Crystal record: MgPd5Te (P4/mmm)

The starting structure is a calculated one, made by putting other elements into a structure from the Materials Project or the Crystallography Open Database and relaxing it with the learned potential PET-OMat.

Our DFT code relaxed the cell in r2SCAN, with our DFT code's soft PAW datasets, plane waves to 500 eV, Gaussian smearing of 0.1 eV. A copy was also relaxed with PBEsol (our DFT code) and the machine-learned potential PET-OMat-S.

Computing times, on virtual CPUs of a shared AMD EPYC server
Method | k-points | One run
r2SCAN (our DFT code) | 9×9×5 | 50 s on 1 CPU
PBEsol (our DFT code) | 9×9×5 | 34 s on 1 CPU
MS-B86bl (VASP) | 9×9×5 | not given
LAK (VASP) | 9×9×5 | not given
HSE06 (our DFT code) | 7×7×4 | 46 s on 4 CPUs
M06-SX (VASP) | 10×10×6 | not given
PET-OMat-S | n/a | under 1 s on 1 CPU
One run is the wall time to compute the 7-atom cell from scratch, at fixed geometry with those k-points, plus any analysis of its bands, orbitals and charges, which differs between methods. M06-SX (VASP) takes its exact exchange from every second k-point along each axis.

The resistivity is only the part that phonons cause in a perfect, ordered crystal, by the Boltzmann equation with harmonic phonons and no thermal expansion. In tests, half of 74 compounds measured 1.1 to 2 times r2SCAN's value, or 1.2 to 2.1 times PBEsol's, in part from their defects. A quarter measured more, carbides often several times as much, and a few about a third less than was computed. The mean over directions is the inverse of the mean conductivity, and is near a polycrystal's value.

The crystal is tetragonal (P4/mmm). Its primitive cell in fractional coordinates:
a, b, c = 4.028, 4.028, 7.321 Å; α, β, γ = 90°, 90°, 90°
Mg 0 0 0
Pd 0.5 0.5 0
Pd 0 0.5 0.2617
Pd 0 0.5 0.7383
Pd 0.5 0 0.2617
Pd 0.5 0 0.7383
Te 0.5 0.5 0.5

Property | Method and value
Formation energy (eV/atom) | r2SCAN gives −0.471, PBEsol gives −0.456, PET-OMat-S gives −0.460
Volume per atom (Å³) | r2SCAN gives 16.97, PBEsol gives 16.58, PET-OMat-S gives 17.39
Resistivity from phonons at 300 K (mean over directions), in μΩ cm | r2SCAN gives 21.8, PBEsol gives 17.5
Bulk modulus (GPa) | PBEsol gives 146, PET-OMat-S gives 120

It has no band gap in r2SCAN. It has none in HSE06 or M06-SX either. Local-orbital optB88-vdW in the program CP2K has no result, as it failed a test of convergence.

At 0 K, r2SCAN finds no imaginary vibration in a supercell of 126 atoms.